Relaxed structures: HfZr2CN2

In HfZr2CN2, every Hf atom was replaced by V or Nb. Each began in the structure of HfZr2CN2, and the atoms and the lattice relaxed within its symmetry.

NbZr2CN2 (P3m1), relaxed in PBEsol:
{"group": "P3m1", "cell": {"a": 3.205, "c": 7.816}, "sites": [["C", "1b", "1/3", "2/3", 0.3244], ["N", "1a", 0, 0, 0.0026], ["N", "1c", "2/3", "1/3", 0.6717], ["Nb", "1c", "2/3", "1/3", 0.1681], ["Zr", "1a", 0, 0, 0.4935], ["Zr", "1b", "1/3", "2/3", 0.8396]]}

NbZr2CN2 (P3m1), relaxed in r2SCAN:
{"group": "P3m1", "cell": {"a": 3.231, "c": 7.873}, "sites": [["C", "1b", "1/3", "2/3", 0.3249], ["N", "1a", 0, 0, 0.0004], ["N", "1c", "2/3", "1/3", 0.6729], ["Nb", "1c", "2/3", "1/3", 0.1697], ["Zr", "1a", 0, 0, 0.492], ["Zr", "1b", "1/3", "2/3", 0.8401]]}

VZr2CN2 (P3m1), held on the lattice of HfZr2CN2, relaxed in PBEsol:
{"group": "P3m1", "cell": {"a": 3.238, "c": 7.912}, "sites": [["C", "1b", "1/3", "2/3", 0.3114], ["N", "1a", 0, 0, 0.006], ["N", "1c", "2/3", "1/3", 0.6742], ["V", "1c", "2/3", "1/3", 0.1749], ["Zr", "1a", 0, 0, 0.4839], ["Zr", "1b", "1/3", "2/3", 0.8495]]}

VZr2CN2 (P3m1), held on the lattice of HfZr2CN2, relaxed in r2SCAN:
{"group": "P3m1", "cell": {"a": 3.261, "c": 7.974}, "sites": [["C", "1b", "1/3", "2/3", 0.3125], ["N", "1a", 0, 0, 0.9988], ["N", "1c", "2/3", "1/3", 0.6769], ["V", "1c", "2/3", "1/3", 0.1804], ["Zr", "1a", 0, 0, 0.4816], ["Zr", "1b", "1/3", "2/3", 0.8498]]}
